Relaxed structures: MgLu2GeO6

Biaxial strain was applied to MgLu2GeO6 in the (0001) plane. Positive strain is tensile. Indices refer to the conventional cell of the ordered crystal (R3). The atoms and the rest of the lattice relaxed, so that the only stress is the imposed one.

MgLu2GeO6 (R3), relaxed in r2SCAN+SOC:
{"group": "R3", "cell": {"a": 5.327, "c": 13.519}, "sites": [["Ge", "3a", 0, 0, 0.5072], ["Lu", "3a", 0, 0, 0.2262], ["Lu", "3a", 0, 0, 0.7273], ["Mg", "3a", 0, 0, 0.0014], ["O", "9b", 0.0314, 0.6218, 0.2643], ["O", "9b", 0.0664, 0.3359, 0.1032]]}

MgLu2GeO6 (R3), -2.4% biaxial strain in the (0001) plane, relaxed in r2SCAN:
{"group": "R3", "cell": {"a": 5.201, "c": 13.807}, "sites": [["Ge", "3a", 0, 0, 0.5082], ["Lu", "3a", 0, 0, 0.2245], ["Lu", "3a", 0, 0, 0.7254], ["Mg", "3a", 0, 0, 0.0031], ["O", "9b", 0.0277, 0.6168, 0.2642], ["O", "9b", 0.0677, 0.3345, 0.1037]]}

MgLu2GeO6 (R3), -2.4% biaxial strain in the (0001) plane, relaxed in PBEsol:
{"group": "R3", "cell": {"a": 5.2, "c": 13.842}, "sites": [["Ge", "3a", 0, 0, 0.5082], ["Lu", "3a", 0, 0, 0.2236], ["Lu", "3a", 0, 0, 0.7246], ["Mg", "3a", 0, 0, 0.0028], ["O", "9b", 0.0004, 0.3988, 0.7705], ["O", "9b", 0.0285, 0.6196, 0.2647]]}

MgLu2GeO6 (R3), -2.4% biaxial strain in the (0001) plane, relaxed in r2SCAN+SOC:
{"group": "R3", "cell": {"a": 5.199, "c": 13.812}, "sites": [["Ge", "3a", 0, 0, 0.5082], ["Lu", "3a", 0, 0, 0.2243], ["Lu", "3a", 0, 0, 0.7253], ["Mg", "3a", 0, 0, 0.0031], ["O", "9b", 0.0278, 0.6173, 0.2642], ["O", "9b", 0.0673, 0.3345, 0.1037]]}

MgLu2GeO6 (R3), -1.2% biaxial strain in the (0001) plane, relaxed in r2SCAN:
{"group": "R3", "cell": {"a": 5.265, "c": 13.657}, "sites": [["Ge", "3a", 0, 0, 0.5077], ["Lu", "3a", 0, 0, 0.2254], ["Lu", "3a", 0, 0, 0.7265], ["Mg", "3a", 0, 0, 0.0022], ["O", "9b", 0.0295, 0.6192, 0.2642], ["O", "9b", 0.0673, 0.3352, 0.1034]]}

MgLu2GeO6 (R3), -1.2% biaxial strain in the (0001) plane, relaxed in PBEsol:
{"group": "R3", "cell": {"a": 5.264, "c": 13.688}, "sites": [["Ge", "3a", 0, 0, 0.5076], ["Lu", "3a", 0, 0, 0.2245], ["Lu", "3a", 0, 0, 0.7257], ["Mg", "3a", 0, 0, 0.0019], ["O", "9b", 0.0304, 0.622, 0.2648], ["O", "9b", 0.0646, 0.3335, 0.1036]]}

MgLu2GeO6 (R3), -1.2% biaxial strain in the (0001) plane, relaxed in r2SCAN+SOC:
{"group": "R3", "cell": {"a": 5.263, "c": 13.662}, "sites": [["Ge", "3a", 0, 0, 0.4923], ["Lu", "3a", 0, 0, 0.2737], ["Lu", "3a", 0, 0, 0.7748], ["Mg", "3a", 0, 0, 0.9978], ["O", "9b", 0.0018, 0.4002, 0.2299], ["O", "9b", 0.0767, 0.7137, 0.0691]]}

MgLu2GeO6 (R3), +1.2% biaxial strain in the (0001) plane, relaxed in r2SCAN:
{"group": "R3", "cell": {"a": 5.393, "c": 13.379}, "sites": [["Ge", "3a", 0, 0, 0.4933], ["Lu", "3a", 0, 0, 0.2718], ["Lu", "3a", 0, 0, 0.7725], ["Mg", "3a", 0, 0, 0.9993], ["O", "9b", 0.0034, 0.3996, 0.2305], ["O", "9b", 0.0761, 0.7098, 0.069]]}

MgLu2GeO6 (R3), +1.2% biaxial strain in the (0001) plane, relaxed in PBEsol:
{"group": "R3", "cell": {"a": 5.392, "c": 13.405}, "sites": [["Ge", "3a", 0, 0, 0.4934], ["Lu", "3a", 0, 0, 0.2726], ["Lu", "3a", 0, 0, 0.7736], ["Mg", "3a", 0, 0, 0.9998], ["O", "9b", 0.0015, 0.3968, 0.2303], ["O", "9b", 0.0741, 0.7069, 0.0684]]}

MgLu2GeO6 (R3), +1.2% biaxial strain in the (0001) plane, relaxed in r2SCAN+SOC:
{"group": "R3", "cell": {"a": 5.391, "c": 13.384}, "sites": [["Ge", "3a", 0, 0, 0.5067], ["Lu", "3a", 0, 0, 0.2273], ["Lu", "3a", 0, 0, 0.7281], ["Mg", "3a", 0, 0, 0.0007], ["O", "9b", 0.0331, 0.624, 0.2644], ["O", "9b", 0.0659, 0.3367, 0.1029]]}

MgLu2GeO6 (R3), +2.4% biaxial strain in the (0001) plane, relaxed in r2SCAN:
{"group": "R3", "cell": {"a": 5.457, "c": 13.252}, "sites": [["Ge", "3a", 0, 0, 0.5062], ["Lu", "3a", 0, 0, 0.2286], ["Lu", "3a", 0, 0, 0.7289], ["Mg", "3a", 0, 0, 0.0002], ["O", "9b", 0.0346, 0.6256, 0.2644], ["O", "9b", 0.0658, 0.3377, 0.1025]]}

MgLu2GeO6 (R3), +2.4% biaxial strain in the (0001) plane, relaxed in PBEsol:
{"group": "R3", "cell": {"a": 5.456, "c": 13.277}, "sites": [["Ge", "3a", 0, 0, 0.5061], ["Lu", "3a", 0, 0, 0.2274], ["Lu", "3a", 0, 0, 0.728], ["Mg", "3a", 0, 0, 0.9996], ["O", "9b", 0.0356, 0.6286, 0.265], ["O", "9b", 0.0628, 0.3356, 0.1029]]}

MgLu2GeO6 (R3), +2.4% biaxial strain in the (0001) plane, relaxed in r2SCAN+SOC:
{"group": "R3", "cell": {"a": 5.455, "c": 13.256}, "sites": [["Ge", "3a", 0, 0, 0.5062], ["Lu", "3a", 0, 0, 0.2284], ["Lu", "3a", 0, 0, 0.7288], ["Mg", "3a", 0, 0, 0.0001], ["O", "9b", 0.0347, 0.626, 0.2645], ["O", "9b", 0.0654, 0.3377, 0.1026]]}

MgLu2GeO6 (R3), +2.4% biaxial strain in the (0001) plane, other dimensions held, relaxed in r2SCAN:
{"group": "R3", "cell": {"a": 5.457, "c": 13.515}, "sites": [["Ge", "3a", 0, 0, 0.4932], ["Lu", "3a", 0, 0, 0.2737], ["Lu", "3a", 0, 0, 0.7747], ["Mg", "3a", 0, 0, 0.0006], ["O", "9b", 0.0043, 0.3972, 0.2293], ["O", "9b", 0.0743, 0.7053, 0.0684]]}

MgLu2GeO6 (R3), +2.4% biaxial strain in the (0001) plane, other dimensions held, relaxed in PBEsol:
{"group": "R3", "cell": {"a": 5.456, "c": 13.543}, "sites": [["Ge", "3a", 0, 0, 0.5067], ["Lu", "3a", 0, 0, 0.2243], ["Lu", "3a", 0, 0, 0.7255], ["Mg", "3a", 0, 0, 0.9989], ["O", "9b", 0.0357, 0.7389, 0.5988], ["O", "9b", 0.061, 0.3357, 0.1043]]}

MgLu2GeO6 (R3), +2.4% biaxial strain in the (0001) plane, other dimensions held, relaxed in r2SCAN+SOC:
{"group": "R3", "cell": {"a": 5.455, "c": 13.519}, "sites": [["Ge", "3a", 0, 0, 0.5068], ["Lu", "3a", 0, 0, 0.2251], ["Lu", "3a", 0, 0, 0.7262], ["Mg", "3a", 0, 0, 0.9994], ["O", "9b", 0.0357, 0.6284, 0.265], ["O", "9b", 0.0636, 0.3377, 0.1041]]}
